Computed properties of VWMoMn (P-43m)

VWMoMn was derived from VWMoMn (F-43m) by rearranging the V and W atoms into a pattern of space group P-43m.

We optimised the atoms and lattice with plane-wave r2SCAN in VASP, keeping the symmetry. For comparison we relaxed it with PBEsol (VASP) and the machine-learned potential MACE-MPA-0.

Computing times, on virtual CPUs of a shared AMD EPYC server
Method | k-points | One run
r2SCAN (VASP) | 5×5×5 | not given
r2SCAN (GPAW) | 5×5×5 | 20 min on 8 CPUs
PBEsol (VASP) | 5×5×5 | not given
TASK (VASP) | 5×5×5 | not given
MACE-MPA-0 | n/a | 1 s on 1 CPU
One run is the wall time to compute the 16-atom cell from scratch, at fixed geometry with those k-points, plus any analysis of its bands, orbitals and charges, which differs between methods.

The properties listed below are for a state with no moment on Mn. The formation energy's elemental references include antiferromagnetic fcc Mn. The density of states is a broadened average over interpolated bands, and can be 20% or more from the value at the Fermi level itself.

The crystal is cubic (P-43m). Its primitive cell in POSCAR format:
VWMoMn
1.0
-6.0484 0 0
0 0 -6.0484
0 -6.0484 0
V W Mn Mo
4 4 4 4
Direct
0 0 0
0 0.5 0.5
0.5 0 0.5
0 0 0.5
0.5 0.5 0
0.5 0.5 0.5
0.5 0 0
0 0.5 0
0.752 0.752 0.748
0.752 0.248 0.252
0.248 0.752 0.252
0.248 0.248 0.748
0.2454 0.2454 0.2546
0.2454 0.7546 0.7454
0.7546 0.2454 0.7454
0.7546 0.7546 0.2546

Property | r2SCAN | PBEsol | MACE-MPA-0
Formation energy (eV/atom) | 0.024 | −0.082 | −0.068
Volume per atom (Å³) | 13.83 | 13.56 | 14.23
Bulk modulus (GPa) | n/a | n/a | 265
Density of states within 0.4 eV of E_F (states/eV per atom) | 0.50 | 0.62 | n/a

It has no band gap in r2SCAN, and the states at the Fermi level are mainly Mn d and Mo d.

At 0 K, MACE-MPA-0 finds no imaginary vibration at the zone centre. In r2SCAN another ordering, of space group F-43m, lies 3 meV/atom lower.